Relaxed structures: ScGaN2

Films of ScGaN2 with (10-10) faces were cut to different thicknesses. Each has the bulk's composition, and bare surfaces. Indices refer to the conventional cell of the ordered crystal (R-3m). On the cubic axes of the simpler crystal in which Sc and Ga aren't told apart, (10-10) is of the type {211}. The in-plane lattice was held at the bulk's, and all atoms relaxed.

The (10-10) surface of ScGaN2 (R-3m), 3.6 Å film, relaxed in PBEsol (VASP):
16
Lattice="3.1087 0 0 0 14.7729 0 0 0 15.6922" pbc="T T F"
N 0 5.405 6.606
Sc 1.554 11.731 6.746
Ga 1.554 4.272 6.786
N 1.554 9.401 6.892
N 0 13 6.871
Sc 1.554 7.237 7.068
N 1.554 2.385 7.252
Ga 1.554 0.416 7.653
Ga 0 9.433 8.039
N 0 7.464 8.44
Sc 0 2.612 8.624
N 0 0.448 8.8
N 1.554 11.622 8.822
Ga 0 5.577 8.906
Sc 0 12.89 8.946
N 1.554 4.443 9.086

The (10-10) surface of ScGaN2 (R-3m), 4.5 Å film, relaxed in PBEsol (VASP):
20
Lattice="3.1087 0 0 0 14.7729 0 0 0 16.5896" pbc="T T F"
Ga 1.554 5.671 6.09
N 1.554 3.893 6.551
Sc 1.554 11.344 6.645
N 1.554 0.913 6.798
N 0 6.561 6.849
Sc 0 2.261 6.863
N 1.554 9.458 7.406
N 0 12.038 7.623
Ga 0 4.739 8.122
Ga 1.554 0 8.295
Sc 1.554 7.386 8.295
Ga 0 10.034 8.468
N 0 2.735 8.967
N 1.554 5.315 9.184
N 0 8.211 9.741
Sc 0 12.512 9.727
N 1.554 13.86 9.791
Sc 1.554 3.429 9.945
N 1.554 10.88 10.038
Ga 1.554 9.102 10.5

The (10-10) surface of ScGaN2 (R-3m), 5.4 Å film, relaxed in PBEsol (VASP):
24
Lattice="3.1087 0 0 0 14.7729 0 0 0 17.487" pbc="T T F"
N 0 5.841 4.886
Ga 1.554 4.707 5.05
Sc 1.554 7.282 5.742
N 1.554 3.535 6.475
N 0 8.402 6.533
Ga 0 10.157 7.154
Sc 0 2.157 7.475
Ga 0 4.767 7.525
N 1.554 11.052 7.54
N 1.554 6.191 7.681
N 1.554 1.267 8.446
Sc 0 7.368 8.38
N 0 3.657 9.041
Sc 1.554 12.329 9.107
N 0 13.507 9.806
N 0 8.645 9.947
Ga 1.554 0.157 9.962
Sc 1.554 2.767 10.012
Ga 1.554 9.541 10.333
N 0 1.389 11.012
N 1.554 11.295 10.954
Sc 0 12.415 11.745
Ga 0 0.218 12.437
N 1.554 13.856 12.601
